Computed properties of La8AgAuAl2 (I4/mmm)

This crystal was modelled from La4AgAl (P4/mmm) by replacing 50% of the Ag by Au in an ordered pattern.

How was it computed?
Structure relaxed by r2SCAN in our DFT code. Relaxed separately: the hybrid HSE06 (our DFT code), PBEsol (our DFT code) and the machine-learned potential PET-OMat-S.

Computing times, on virtual CPUs of a shared AMD EPYC server
Method | k-points | One run
r2SCAN (our DFT code) | 6×6×6 | 1.9 min on 1 CPU
PBEsol (our DFT code) | 6×6×6 | 63 s on 1 CPU
revTPSS (VASP) | 6×6×6 | not given
HSE06 (our DFT code) | 6×6×6 | 42 s on 16 CPUs
PET-OMat-S | n/a | under 1 s on 1 CPU
One run is the wall time to compute the 12-atom cell from scratch, at fixed geometry with those k-points, plus any analysis of its bands, orbitals and charges, which differs between methods.

HSE06 tends to make a metal's bands too wide and its moments too large, so a GGA is often nearer to measurement. The density of states is a broadened average over interpolated bands, and can be 20% or more from the value at the Fermi level itself.

Where are the atoms?
The crystal is tetragonal, I4/mmm (No. 139), with a = 5.513 Å, c = 23.715 Å. Its sites are Al 4d (0, 1/2, 1/4); Au 2a (0, 0, 0); Ag 2b (0, 0, 1/2); La 4e (0, 0, 0.1856), 4e (0, 0, 0.3331), 8g (0, 1/2, 0.0742).

What is known of its stability?
At 0 K, r2SCAN finds no imaginary vibration at the zone centre, though PET-OMat-S finds a vibration that is very soft or unstable.

What does the calculation predict?
Property | Method and value
Formation energy (eV/atom) | r2SCAN gives −0.296, HSE06 gives −0.299, PBEsol gives −0.264, PET-OMat-S gives −0.273
Volume per atom (Å³) | r2SCAN gives 30.04, HSE06 gives 30.80, PBEsol gives 28.05, PET-OMat-S gives 30.64
Bulk modulus (GPa) | HSE06 gives 34, PBEsol gives 38, PET-OMat-S gives 27
Density of states within 0.4 eV of E_F (states/eV per atom) | r2SCAN gives 0.96, HSE06 gives 0.77, PBEsol gives 1.01
Shear modulus (GPa) | HSE06 gives 22, PBEsol gives 18, PET-OMat-S gives 18
Debye temperature from elasticity (K) | HSE06 gives 193, PBEsol gives 174, PET-OMat-S gives 174

It has no band gap in r2SCAN, and the states at the Fermi level are mainly La d. It has none in HSE06 either. PBEsol in the program GPAW has no result, as it didn't converge within the allowed steps.